Relaxed structures: Mg3HgSTe3

A uniaxial stress strained Mg3HgSTe3 along [100]. Positive strain is tensile. Indices refer to the conventional cell of the ordered crystal (Pmm2). The atoms and the rest of the lattice relaxed, so that the only stress is the imposed one.

Mg3HgSTe3 (Pmm2), -1% uniaxial strain along [100], relaxed in PBEsol:
{"group": "Pmm2", "cell": {"a": 4.408, "b": 8.955, "c": 6.229}, "sites": [["Hg", "1b", 0, 0.5, 0.2215], ["Mg", "1a", 0, 0, 0.255], ["Mg", "2h", 0.5, 0.2747, 0.7701], ["S", "1d", 0.5, 0.5, 0.992], ["Te", "1c", 0.5, 0, 0.9883], ["Te", "2g", 0, 0.2564, 0.5015]]}

Mg3HgSTe3 (Pmm2), -0.5% uniaxial strain along [100], relaxed in PBEsol:
{"group": "Pmm2", "cell": {"a": 4.43, "b": 8.956, "c": 6.207}, "sites": [["Hg", "1b", 0, 0.5, 0.221], ["Mg", "1a", 0, 0, 0.2545], ["Mg", "2h", 0.5, 0.2747, 0.7697], ["S", "1d", 0.5, 0.5, 0.9924], ["Te", "1c", 0.5, 0, 0.9887], ["Te", "2g", 0, 0.2564, 0.502]]}

Mg3HgSTe3 (Pmm2), +0.5% uniaxial strain along [100], relaxed in PBEsol:
{"group": "Pmm2", "cell": {"a": 4.474, "b": 8.959, "c": 6.162}, "sites": [["Hg", "1b", 0, 0.5, 0.22], ["Mg", "1a", 0, 0, 0.2534], ["Mg", "2h", 0.5, 0.2748, 0.7689], ["S", "1d", 0.5, 0.5, 0.9932], ["Te", "1c", 0.5, 0, 0.9895], ["Te", "2g", 0, 0.2563, 0.503]]}

Mg3HgSTe3 (Pmm2), +1% uniaxial strain along [100], relaxed in PBEsol:
{"group": "Pmm2", "cell": {"a": 4.497, "b": 8.961, "c": 6.139}, "sites": [["Hg", "1b", 0, 0.5, 0.2195], ["Mg", "1a", 0, 0, 0.2528], ["Mg", "2h", 0.5, 0.2749, 0.7686], ["S", "1d", 0.5, 0.5, 0.9936], ["Te", "1c", 0.5, 0, 0.9899], ["Te", "2g", 0, 0.2563, 0.5036]]}

Mg3HgSTe3 (Pmm2), +1% uniaxial strain along [100], other dimensions held, relaxed in PBEsol:
{"group": "Pmm2", "cell": {"a": 4.497, "b": 8.957, "c": 6.185}, "sites": [["Hg", "1b", 0, 0.5, 0.22], ["Mg", "1a", 0, 0, 0.2527], ["Mg", "2h", 0.5, 0.2749, 0.7684], ["S", "1d", 0.5, 0.5, 0.9934], ["Te", "1c", 0.5, 0, 0.9903], ["Te", "2g", 0, 0.2563, 0.5034]]}
